Mg5Sn2O7 (C2/m)

Mg5Sn2O7 was modelled from Mg5Zn2O7 (C2/m; itself made from MgO by substitution) by replacing Zn by Sn.

The geometry is from PBEsol (420 eV cutoff) under symmetry constraints. Single-point runs followed with the hybrid HSE03. Values from the machine-learned potential SevenNet-0 follow a separate relaxation.

Computing times, on virtual CPUs of a shared Intel Xeon (Granite Rapids) server
Method | k-points | One run
PBEsol | 8×8×5 | 4.2 min on 1 CPU
r2SCAN | 8×8×5 | 2.6 min on 2 CPUs
HSE03 | 5×5×3 | 2.7 min on 4 CPUs
SevenNet-0 | n/a | under 1 s on 1 CPU
One run is the wall time to compute the 14-atom cell from scratch, at fixed geometry with those k-points, plus any analysis of its bands, orbitals and charges, which differs between methods.

An atom moved by 1.1 Å as the cell relaxed, so its bonds may not be those that it was built with. The cell's proportions changed by 25% as it relaxed. In PBEsol, the conduction edge lies off the points of symmetry and was only roughly located, which at times puts the electron mass 10% or more off.

The crystal is monoclinic (C2/m). Its primitive cell in fractional coordinates:
a, b, c = 5.895, 5.895, 7.804 Å; α, β, γ = 106.15°, 106.15°, 41.89°
O 0.1996 0.1996 0.365
O 0.5202 0.5202 0.268
O 0.7047 0.7047 0.0917
O 0 0 0
O 0.2953 0.2953 0.9083
O 0.4798 0.4798 0.732
O 0.8004 0.8004 0.635
Mg 0.7953 0.7953 0.9025
Mg 0.2888 0.2888 0.6408
Mg 0.7112 0.7112 0.3592
Mg 0.2047 0.2047 0.0975
Mg 0.5 0.5 0
Sn 0.0103 0.0103 0.6949
Sn 0.9897 0.9897 0.3051

Sn has 4 O at 2.17 to 2.42 Å.

Property | Method and value
Band gap (eV) | PBEsol gives 1.06, HSE03 gives 1.54
Formation energy (eV/atom) | PBEsol gives −2.193, SevenNet-0 gives −2.164
Volume per atom (Å³) | PBEsol gives 12.35, SevenNet-0 gives 12.94
Bulk modulus (GPa) | SevenNet-0 gives 64
Harmonic-mean electron mass (m_e) | PBEsol gives 0.390
Harmonic-mean hole mass (m_e) | PBEsol gives 1.28

In PBEsol the gap is indirect; the valence edge is mainly O p, Sn p and Sn s.

At 0 K, SevenNet-0 finds it unstable, with imaginary vibration at the zone centre (down to 73i cm⁻¹).